Crystal record: MgZnCdSe2Te (Cmc21)

This crystal was derived from MgZn2Se2Te (Cmc21; itself made from ZnSe by substitution) by replacing 50% of the Zn by Cd in an ordered pattern.

How was it computed?
We optimised the atoms and lattice with plane-wave r2SCAN in VASP, keeping the symmetry. We then ran the hybrid HSE06@PBE (GPAW) on the result. For comparison we relaxed it with PBEsol (VASP).

Computing times, on virtual CPUs of a shared Intel Xeon server
Method | k-points | One run
r2SCAN (VASP) | 6×4×6 | not given
r2SCAN (GPAW) | 6×4×6 | 20 min on 8 CPUs
PBEsol (VASP) | 6×4×6 | not given
GLLB-SC (GPAW) | 6×4×6 | 3.7 min on 8 CPUs
HSE06@PBE (GPAW) | 3×2×3 | 7.4 min on 4 CPUs
One run is the wall time to compute the 12-atom cell from scratch, at fixed geometry with those k-points, plus any analysis of its bands, orbitals and charges, which differs between methods.

Spin-orbit coupling is left out of the properties listed below, though the crystal holds Te.

Where are the atoms?
The crystal is orthorhombic (Cmc21). Its primitive cell in POSCAR format:
MgZnCdSe2Te
1.0
4.292 0 0
0 0 7.0263
2.146 -11.0752 0
Mg Zn Cd Se Te
2 2 2 4 2
Direct
0.9428 0.9913 0.1145
0.0572 0.4913 0.8855
0.283 0.0165 0.434
0.717 0.5165 0.566
0.3916 0.4906 0.2168
0.6084 0.9906 0.7832
0.9492 0.6244 0.1015
0.3898 0.1104 0.2205
0.6102 0.6104 0.7795
0.0508 0.1244 0.8985
0.2735 0.6417 0.453
0.7265 0.1417 0.547

What is known of its stability?
At 0 K, the machine-learned potential MACE-MPA-0 finds no imaginary vibration in a supercell of 24 atoms. Its r2SCAN energy of mixing from MgZn2Se2Te and MgCd2Se2Te in the Cmc21 structure is −7 meV/atom.

What does the calculation predict?
Property | r2SCAN | HSE06@PBE | PBEsol
Band gap (eV) | 1.64 | 1.91 | 1.07
Formation energy (eV/atom) | −0.931 | n/a | −0.726
Volume per atom (Å³) | 27.83 | n/a | 27.40
Harmonic-mean electron mass (m_e) | 0.148 | n/a | 0.111
Harmonic-mean hole mass (m_e) | 0.35 | n/a | 0.28

In r2SCAN the gap is direct; the valence edge is mainly Te p.